Crystal record: MgAg2SnS4 (I222)

This crystal was built from CaAg2SnS4 (I222) by replacing Ca by Mg.

Method
We optimised the atoms and lattice with plane-wave HSE06 in VASP, keeping the symmetry. We then ran LAK (VASP) on the result. For comparison we relaxed it with r2SCAN (VASP) and the machine-learned potential PET-OMAD-S.

Computing times, on virtual CPUs of a shared Intel Xeon server
Method | k-points | One run
HSE06 (VASP) | 3×3×3 | 7.8 min on 2 CPUs
r2SCAN (VASP) | 5×5×5 | 5.6 min on 2 CPUs
LAK (VASP) | 5×5×5 | 14 min on 1 CPU
MGGAC (VASP) | 5×5×5 | 7.8 min on 1 CPU
PBEsol0 (VASP) | 3×3×3 | 2.7 min on 4 CPUs
PET-OMAD-S | n/a | under 1 s on 1 CPU
One run is the wall time to compute the 8-atom cell from scratch, at fixed geometry with those k-points, plus any analysis of its bands, orbitals and charges, which differs between methods. Semilocal runs correct the energies, forces and stresses of HSE06 (VASP) for a coarse k-mesh, and a single run's time leaves them out.

The cell's proportions changed by 25% as it relaxed. The formation energy's elemental references include the S8 molecule. The HSE06 k-mesh is coarse, which can put its gap about 0.05 eV off.

Properties
Property | Method and value
Band gap (eV) | HSE06 gives 2.15, r2SCAN gives 1.24, LAK gives 1.74
Formation energy (eV/atom) | HSE06 gives −0.592, r2SCAN gives −0.629, PET-OMAD-S gives −0.500
Volume per atom (Å³) | HSE06 gives 24.33, r2SCAN gives 23.24, PET-OMAD-S gives 21.94
Bulk modulus (GPa) | PET-OMAD-S gives 30
Harmonic-mean electron mass (m_e) | r2SCAN gives 0.394
Harmonic-mean hole mass (m_e) | r2SCAN gives 0.53

In HSE06 the gap is indirect; the conduction edge is mainly S p, S s and Sn s. PBEsol in the program VASP disagrees on the band gap, giving 0.68 eV.

Stability
At 0 K, PET-OMAD-S finds it unstable, with imaginary vibration in a supercell of 64 atoms (down to 25i cm⁻¹).

Structure
{"space_group": "I222 (No. 23)", "abc_angstrom": [6.545, 6.744, 8.819], "angles": [90, 90, 90], "sites": [["S", "8k", 0.2411, 0.1951, 0.3577], ["Mg", "2d", 0, 0.5, 0], ["Ag", "4e", 0.2573, 0, 0], ["Sn", "2c", 0, 0, 0.5]]}

Mg has 4 S at 2.49 Å; Sn has 4 S at 2.41 Å.